Monoclinic BaCaZn4O6 from first principles

This crystal was modelled from SrZn2O3 (Pmmn) by replacing Sr by Ba, then replacing 50% of the Ba by Ca in an ordered pattern.

How was it computed?
Structure relaxed by HSE06 in the program VASP. Relaxed separately: r2SCAN (VASP) and the machine-learned potential MACE-MPA-0.

Computing times, on virtual CPUs of a shared Intel Xeon server
Method | k-points | One run
HSE06 (VASP) | 3×3×3 | 10 min on 16 CPUs
r2SCAN (VASP) | 5×4×5 | 4.5 min on 8 CPUs
TM (VASP) | 5×4×5 | 11 min on 2 CPUs
MACE-MPA-0 | n/a | under 1 s on 1 CPU
One run is the wall time to compute the 12-atom cell from scratch, at fixed geometry with those k-points, plus any analysis of its bands, orbitals and charges, which differs between methods. Semilocal runs correct the energies, forces and stresses of HSE06 (VASP) for a coarse k-mesh, and a single run's time leaves them out.

A machine-learned potential finds that this structure, once disturbed, distorts and gains at least 11 meV per atom. The HSE06 k-mesh is coarse, which can put its gap about 0.05 eV off.

What does the calculation predict?
Band gap (eV): HSE06 gives 2.95, r2SCAN gives 1.91
Formation energy (eV/atom): HSE06 gives −1.885, r2SCAN gives −2.040, MACE-MPA-0 gives −1.906
Volume per atom (Å³): HSE06 gives 12.63, r2SCAN gives 12.57, MACE-MPA-0 gives 13.11
Bulk modulus (GPa): MACE-MPA-0 gives 117
Harmonic-mean electron mass (m_e): r2SCAN gives 0.308

In HSE06 the gap is nearly direct in this ordered cell; the conduction edge is mainly Zn s and O s.

What is known of its stability?
At 0 K, MACE-MPA-0 finds it unstable, with imaginary vibration at the zone centre (down to 155i cm⁻¹).

Where are the atoms?
data_BaCaZn4O6
_symmetry_space_group_name_H-M 'C2/m'
_symmetry_Int_Tables_number 12
_cell_length_a 5.464
_cell_length_b 10.469
_cell_length_c 5.459
_cell_angle_alpha 90
_cell_angle_beta 103.92
_cell_angle_gamma 90
loop_
_atom_site_label
_atom_site_fract_x
_atom_site_fract_y
_atom_site_fract_z
O1 0 0.5 0
O2 0 0 0.5
O3 0.2656 0.1997 0.2543
Zn1 0 0.1878 0.5
Zn2 0 0.3115 0
Ca1 0 0.5 0.5
Ba1 0 0 0